MgLaRhGe2 (I-4m2)

The starting structure is a calculated one from the Open Quantum Materials Database.

r2SCAN: meta-GGA DFT (our DFT code), gave the structure
HSE06: hybrid DFT (our DFT code), at the r2SCAN geometry
PBEsol: plane-wave DFT (our DFT code), relaxed for itself
PET-OMat-S: machine-learned potential, relaxed for itself

Computing times, on virtual CPUs of a shared AMD EPYC server
Method | k-points | One run
r2SCAN (our DFT code) | 9×9×9 | 67 s on 1 CPU
r2SCAN (VASP) | 9×9×9 | not given
PBEsol (our DFT code) | 9×9×9 | 42 s on 1 CPU
r2SCAN+SOC (our DFT code) | 9×9×9 | 2.5 min on 1 CPU
HSE06 (our DFT code) | 9×9×9 | 60 s on 8 CPUs
HSEsol (our DFT code) | 9×9×9 | 58 s on 8 CPUs
PET-OMat-S | n/a | under 1 s on 1 CPU
One run is the wall time to compute the 5-atom cell from scratch, at fixed geometry with those k-points, plus any analysis of its bands, orbitals and charges, which differs between methods.

HSE06 tends to make a metal's bands too wide and its moments too large, so a GGA is often nearer to measurement. The density of states is a broadened average over interpolated bands, and can be 20% or more from the value at the Fermi level itself.

Property | r2SCAN | HSE06 | PBEsol | PET-OMat-S
Formation energy (eV/atom) | −0.781 | n/a | −0.741 | −0.726
Volume per atom (Å³) | 19.80 | n/a | 19.29 | 20.07
Bulk modulus (GPa) | n/a | n/a | 102 | 90
Density of states at E_F (states/eV per atom) | 0.39 | 0.29 | 0.43 | n/a
Shear modulus (GPa) | n/a | n/a | 56 | 49
Debye temperature from elasticity (K) | n/a | n/a | 347 | 327
Highest phonon at Γ (cm⁻¹) | n/a | n/a | 308 | 295

It has no band gap in r2SCAN. It has none in HSE06 or HSEsol either. Local-orbital optB88-vdW in the program CP2K has no result, as it failed a test of convergence.

At 0 K, PBEsol finds no imaginary vibration at the zone centre.

data_MgLaRhGe2
_symmetry_space_group_name_H-M 'I-4m2'
_symmetry_Int_Tables_number 119
_cell_length_a 4.208
_cell_length_b 4.208
_cell_length_c 11.181
_cell_angle_alpha 90
_cell_angle_beta 90
_cell_angle_gamma 90
loop_
_atom_site_label
_atom_site_fract_x
_atom_site_fract_y
_atom_site_fract_z
Mg1 0.5 0 0.25
Ge1 0 0 0.3859
Rh1 0 0.5 0.25
La1 0 0 0